Relaxed structures: Mg3RhAg

One point defect at a time was put into Mg3RhAg: Mg vacancy (next to 2 Ag, 9 Mg and 3 Rh); Rh vacancy; C interstitial. The perfect cell has 30 atoms. Its lattice was held, and the atoms relaxed.

Mg3RhAg (Cmcm), relaxed in r2SCAN:
{"group": "Cmcm", "cell": {"a": 4.585, "b": 16.334, "c": 4.59}, "sites": [["Ag", "4c", 0, 0.3437, 0.25], ["Mg", "4c", 0, 0.061, 0.75], ["Mg", "4c", 0, 0.2491, 0.75], ["Mg", "4c", 0, 0.4348, 0.75], ["Rh", "4c", 0, 0.152, 0.25]]}

Mg3RhAg (Cmcm), relaxed in PBEsol:
{"group": "Cmcm", "cell": {"a": 4.57, "b": 16.272, "c": 4.574}, "sites": [["Ag", "4c", 0, 0.3435, 0.25], ["Mg", "4c", 0, 0.0611, 0.75], ["Mg", "4c", 0, 0.2491, 0.75], ["Mg", "4c", 0, 0.4347, 0.75], ["Rh", "4c", 0, 0.1521, 0.25]]}

A neutral Mg vacancy (next to 2 Ag, 9 Mg and 3 Rh) in Mg3RhAg (Cmcm), 30-atom cell, relaxed in r2SCAN:
29
Lattice="-4.5855 0 4.5901 2.2927 -8.1668 4.5901 2.2927 8.1668 4.5901" pbc="T T T"
Mg -0.011 -0.942 1.05
Rh -0.011 -2.421 3.428
Mg -2.381 -1.029 3.428
Mg -0.04 0.996 3.42
Rh 2.292 -5.666 5.734
Mg 0 -4.062 5.738
Ag -2.307 -2.521 5.715
Mg 0 -0.977 5.738
Mg 2.297 1.069 5.718
Rh 0 2.465 5.738
Ag 0 5.604 5.738
Ag 2.307 -2.521 5.761
Mg -2.297 1.069 5.758
Mg 2.297 4.086 5.773
Ag -0.19 -5.733 8.032
Mg -2.293 -4.056 8.033
Mg 2.212 -4.148 8.014
Rh 0.011 -2.421 8.047
Mg -2.293 -1.045 8.033
Mg 2.381 -1.029 8.047
Ag 2.482 2.434 8.034
Ag -2.293 2.549 8.033
Rh -2.293 5.556 8.033
Mg 0.04 0.996 8.055
Mg 0.081 4.019 8.051
Mg -0.004 -4.081 10.293
Mg 2.293 1.088 10.328
Rh 0.001 2.501 10.332
Mg 0.011 -0.942 10.425

A neutral Mg vacancy (next to 2 Ag, 9 Mg and 3 Rh) in Mg3RhAg (Cmcm), 30-atom cell, relaxed in PBEsol:
29
Lattice="-4.57 0 4.5736 2.285 -8.1361 4.5736 2.285 8.1361 4.5736" pbc="T T T"
Mg -0.011 -0.937 1.038
Rh -0.017 -2.404 3.412
Mg -2.381 -1.021 3.415
Mg -0.042 0.997 3.405
Rh 2.284 -5.645 5.7
Mg 0 -4.047 5.717
Ag -2.3 -2.515 5.691
Ag 2.3 -2.515 5.744
Mg 0 -0.974 5.717
Mg -2.291 1.065 5.737
Mg 2.291 1.065 5.697
Rh 0 2.455 5.717
Ag 0 5.577 5.717
Mg 2.289 4.068 5.756
Ag -0.204 -5.716 8.002
Mg 2.199 -4.135 7.985
Mg -2.285 -4.033 8.004
Rh 0.017 -2.404 8.023
Mg -2.285 -1.041 8.004
Mg 2.381 -1.021 8.02
Mg 0.042 0.997 8.029
Ag 2.489 2.42 8.006
Ag -2.285 2.547 8.004
Mg 0.086 4.001 8.023
Rh -2.285 5.522 8.004
Mg -0.003 -4.069 10.251
Mg 2.285 1.081 10.291
Rh 0.001 2.491 10.308
Mg 0.011 -0.937 10.396

A neutral Rh vacancy in Mg3RhAg (Cmcm), 30-atom cell, relaxed in r2SCAN:
29
Lattice="-4.5855 0 4.5901 2.2927 -8.1668 4.5901 2.2927 8.1668 4.5901" pbc="T T T"
Mg 0.01 -0.967 1.17
Rh -0.051 -2.473 3.406
Mg -0.02 4.041 3.436
Mg -2.322 -1.059 3.453
Mg -0.005 0.99 3.468
Mg 0 -4.06 5.738
Ag 2.264 -2.547 5.71
Mg 0 -1.012 5.738
Mg -2.296 1.06 5.718
Rh 0 2.531 5.738
Ag 0 5.623 5.738
Rh 2.285 -5.673 5.758
Ag -2.264 -2.547 5.766
Mg 2.296 1.06 5.757
Mg 2.308 4.071 5.763
Ag -0.003 -5.621 8.005
Mg -2.293 -4.076 8.033
Mg -2.293 -1.057 8.033
Mg 2.322 -1.059 8.022
Mg 0.005 0.99 8.007
Ag -2.293 2.471 8.033
Mg 0.02 4.041 8.04
Rh 0.051 -2.473 8.069
Ag 2.295 2.546 8.061
Mg -0.015 -4.095 10.303
Mg -0.01 -0.967 10.305
Mg 2.293 1.024 10.328
Rh 0.008 2.494 10.308
Mg 0 1.059 12.623

A neutral Rh vacancy in Mg3RhAg (Cmcm), 30-atom cell, relaxed in PBEsol:
29
Lattice="-4.57 0 4.5736 2.285 -8.1361 4.5736 2.285 8.1361 4.5736" pbc="T T T"
Mg 0.009 -0.973 1.155
Rh -0.052 -2.465 3.392
Mg -2.329 -1.067 3.44
Mg -0.004 4.03 3.424
Mg -0.012 0.982 3.451
Rh 2.276 -5.645 5.737
Mg 0 -4.042 5.717
Ag 2.252 -2.541 5.684
Mg 0 -1.007 5.717
Mg -2.291 1.056 5.69
Mg 2.291 1.056 5.744
Rh 0 2.516 5.717
Mg 2.3 4.06 5.727
Ag 0 5.593 5.717
Ag -2.252 -2.541 5.75
Ag 0.004 -5.583 7.979
Mg -2.285 -4.059 8.004
Rh 0.052 -2.465 8.042
Mg 2.329 -1.067 7.994
Mg -2.285 -1.049 8.004
Mg 0.012 0.982 7.983
Ag -2.285 2.444 8.004
Ag 2.281 2.554 8.028
Mg 0.004 4.03 8.01
Mg -0.015 -4.076 10.281
Mg -0.009 -0.973 10.279
Mg 2.285 1.028 10.291
Rh 0.009 2.491 10.27
Mg 0 1.064 12.578

A neutral C interstitial in Mg3RhAg (Cmcm), 30-atom cell, relaxed in r2SCAN:
31
Lattice="-4.5855 0 4.5901 2.2927 -8.1668 4.5901 2.2927 8.1668 4.5901" pbc="T T T"
Mg -0.024 -0.985 1.067
Rh -0.045 -2.443 3.375
Mg -2.35 -1.063 3.375
Mg -0.011 0.939 3.401
Mg -0.01 4.012 3.42
Rh 2.292 -5.66 5.732
Mg 0.009 -4.031 5.708
Ag -2.288 -2.546 5.695
Ag 2.307 -2.546 5.72
Mg 0.009 -0.997 5.708
Mg -2.296 1.036 5.691
Mg 2.314 1.036 5.725
Rh 0.009 2.417 5.708
Mg 2.308 4.041 5.746
Ag 0.009 5.542 5.708
Ag 0.024 -5.594 7.984
Mg -2.284 -4.043 8.003
Rh 0.064 -2.443 8.041
Mg -2.284 -1.06 8.003
Mg 2.368 -1.063 8.041
Mg 0.03 0.939 8.015
Ag -2.284 2.437 8.003
Ag 2.288 2.573 8.022
Mg 0.029 4.012 7.996
Rh -2.284 5.343 8.003
Mg 0.003 -4.126 10.26
Mg 0.042 -0.985 10.349
Mg 2.302 1.099 10.298
Rh 0.019 2.507 10.274
C 0.009 -0.906 12.593
Mg 0.009 1.163 12.593

A neutral C interstitial in Mg3RhAg (Cmcm), 30-atom cell, relaxed in PBEsol:
31
Lattice="-4.57 0 4.5736 2.285 -8.1361 4.5736 2.285 8.1361 4.5736" pbc="T T T"
Mg -0.023 -0.989 1.069
Rh -0.042 -2.439 3.366
Mg -2.336 -1.062 3.364
Mg -0.008 0.94 3.39
Mg -0.01 4 3.411
Rh 2.281 -5.632 5.715
Mg 0.009 -4.015 5.687
Ag -2.282 -2.543 5.673
Ag 2.301 -2.543 5.702
Mg 0.009 -0.995 5.687
Mg -2.295 1.034 5.667
Mg 2.313 1.034 5.708
Rh 0.009 2.407 5.687
Mg 2.299 4.024 5.727
Ag 0.009 5.517 5.687
Ag 0.026 -5.569 7.95
Mg -2.276 -4.028 7.974
Rh 0.06 -2.439 8.009
Mg -2.276 -1.06 7.974
Mg 2.354 -1.062 8.011
Mg 0.027 0.94 7.985
Ag -2.276 2.439 7.974
Ag 2.277 2.567 7.998
Mg 0.029 4 7.964
Rh -2.276 5.328 7.974
Mg 0.004 -4.112 10.222
Rh 0.022 2.504 10.234
Mg 0.042 -0.989 10.306
Mg 2.294 1.087 10.261
C 0.009 -0.899 12.548
Mg 0.009 1.168 12.548
